Relaxed structures: Au3AgIn3Sn

In Au3AgIn3Sn, a fraction x of the Au atoms was replaced by Cu. Every composition used one cell of 16 atoms with 6 of these sites, and the atoms and the lattice relaxed.

Au3AgIn3Sn (Pmm2), relaxed in r2SCAN (VASP):
{"group": "Pmm2", "cell": {"a": 3.684, "b": 4.391, "c": 10.539}, "sites": [["Ag", "1c", 0.5, 0, 0.9146], ["Au", "1a", 0, 0, 0.409], ["Au", "1b", 0, 0.5, 0.59], ["Au", "1d", 0.5, 0.5, 0.0869], ["In", "1a", 0, 0, 0.1451], ["In", "1b", 0, 0.5, 0.8539], ["In", "1c", 0.5, 0, 0.6468], ["Sn", "1d", 0.5, 0.5, 0.3537]]}

Au3AgIn3Sn (Pmm2), relaxed in PBEsol (Quantum ESPRESSO):
{"group": "Pmm2", "cell": {"a": 3.596, "b": 4.374, "c": 10.429}, "sites": [["Ag", "1c", 0.5, 0, 0.9152], ["Au", "1a", 0, 0, 0.4114], ["Au", "1b", 0, 0.5, 0.5889], ["Au", "1d", 0.5, 0.5, 0.0849], ["In", "1a", 0, 0, 0.146], ["In", "1b", 0, 0.5, 0.8532], ["In", "1c", 0.5, 0, 0.6477], ["Sn", "1d", 0.5, 0.5, 0.3527]]}

CuAu5Ag2In6Sn2 (Fmm2), relaxed in PBEsol (Quantum ESPRESSO):
{"group": "Fmm2", "cell": {"a": 7.1, "b": 8.724, "c": 20.711}, "sites": [["Ag", "8c", 0, 0.2409, 0.0398], ["Au", "4a", 0, 0, 0.4579], ["Au", "8b", 0.25, 0.25, 0.2938], ["Au", "8d", 0.2123, 0, 0.7049], ["Cu", "4a", 0, 0, 0.9599], ["In", "8b", 0.25, 0.25, 0.4277], ["In", "8c", 0, 0.2254, 0.1756], ["In", "8d", 0.2458, 0, 0.5719], ["Sn", "4a", 0, 0, 0.3227], ["Sn", "4a", 0, 0, 0.832]]}

Cu3Au3Ag2In6Sn2 (Fmm2), relaxed in PBEsol (Quantum ESPRESSO):
{"group": "Fmm2", "cell": {"a": 6.988, "b": 8.628, "c": 20.437}, "sites": [["Ag", "8b", 0.25, 0.25, 0.2867], ["Au", "4a", 0, 0, 0.4551], ["Au", "8c", 0, 0.238, 0.0407], ["Cu", "4a", 0, 0, 0.9595], ["Cu", "8d", 0.1947, 0, 0.7097], ["In", "4a", 0, 0, 0.3172], ["In", "4a", 0, 0, 0.8306], ["In", "8b", 0.25, 0.25, 0.4241], ["In", "8c", 0, 0.224, 0.1776], ["Sn", "8d", 0.2411, 0, 0.5799]]}

Cu5AuAg2In6Sn2 (Fmm2), relaxed in PBEsol (Quantum ESPRESSO):
{"group": "Fmm2", "cell": {"a": 6.982, "b": 8.45, "c": 20.018}, "sites": [["Ag", "8d", 0.215, 0, 0.5374], ["Au", "4a", 0, 0, 0.7889], ["Cu", "4a", 0, 0, 0.2861], ["Cu", "8b", 0.25, 0.25, 0.4579], ["Cu", "8c", 0, 0.2426, 0.213], ["In", "4a", 0, 0, 0.4173], ["In", "4a", 0, 0, 0.9311], ["In", "8c", 0, 0.2297, 0.0782], ["In", "8d", 0.248, 0, 0.1772], ["Sn", "8b", 0.25, 0.25, 0.3246]]}

Cu3AgIn3Sn (Pmm2), relaxed in r2SCAN (VASP):
{"group": "Pmm2", "cell": {"a": 3.502, "b": 4.211, "c": 10.076}, "sites": [["Ag", "1c", 0.5, 0, 0.9264], ["Cu", "1a", 0, 0, 0.4255], ["Cu", "1b", 0, 0.5, 0.568], ["Cu", "1d", 0.5, 0.5, 0.0883], ["In", "1a", 0, 0, 0.1586], ["In", "1b", 0, 0.5, 0.8371], ["In", "1c", 0.5, 0, 0.6393], ["Sn", "1d", 0.5, 0.5, 0.3568]]}

Cu3AgIn3Sn (Pmm2), relaxed in PBEsol (Quantum ESPRESSO):
{"group": "Pmm2", "cell": {"a": 3.451, "b": 4.168, "c": 9.998}, "sites": [["Ag", "1c", 0.5, 0, 0.9258], ["Cu", "1a", 0, 0, 0.4253], ["Cu", "1b", 0, 0.5, 0.5691], ["Cu", "1d", 0.5, 0.5, 0.0877], ["In", "1a", 0, 0, 0.158], ["In", "1b", 0, 0.5, 0.8382], ["In", "1c", 0.5, 0, 0.6401], ["Sn", "1d", 0.5, 0.5, 0.3558]]}
